Relaxed structures: CoNiIn2

Biaxial strain was applied to CoNiIn2 in the (100) plane. Positive strain is tensile. The atoms and the rest of the lattice relaxed, so that the only stress is the imposed one.

CoNiIn2 (P4/mmm), +1% biaxial strain in the (100) plane, spin-polarized, relaxed in LDA (VASP):
{"group": "Pmmm", "cell": {"a": 2.997, "b": 3.071, "c": 6.246}, "sites": [["Co", "1f", 0.5, 0.5, 0], ["In", "2q", 0, 0, 0.2483], ["Ni", "1h", 0.5, 0.5, 0.5]]}

CoNiIn2 (P4/mmm), +2% biaxial strain in the (100) plane, spin-polarized, relaxed in LDA (VASP):
{"group": "Pmmm", "cell": {"a": 2.956, "b": 3.101, "c": 6.308}, "sites": [["Co", "1f", 0.5, 0.5, 0], ["In", "2q", 0, 0, 0.2482], ["Ni", "1h", 0.5, 0.5, 0.5]]}

CoNiIn2 (P4/mmm), +2% biaxial strain in the (100) plane, spin-polarized, relaxed in r2SCAN (VASP) (doubtful):
{"group": "Pmmm", "cell": {"a": 3.073, "b": 3.203, "c": 6.311}, "sites": [["Co", "1f", 0.5, 0.5, 0], ["In", "2q", 0, 0, 0.2495], ["Ni", "1h", 0.5, 0.5, 0.5]]}

CoNiIn2 (P4/mmm), +2% biaxial strain in the (100) plane, other dimensions held, spin-polarized, relaxed in LDA (VASP):
{"group": "Pmmm", "cell": {"a": 3.041, "b": 3.101, "c": 6.308}, "sites": [["Co", "1f", 0.5, 0.5, 0], ["In", "2q", 0, 0, 0.248], ["Ni", "1h", 0.5, 0.5, 0.5]]}
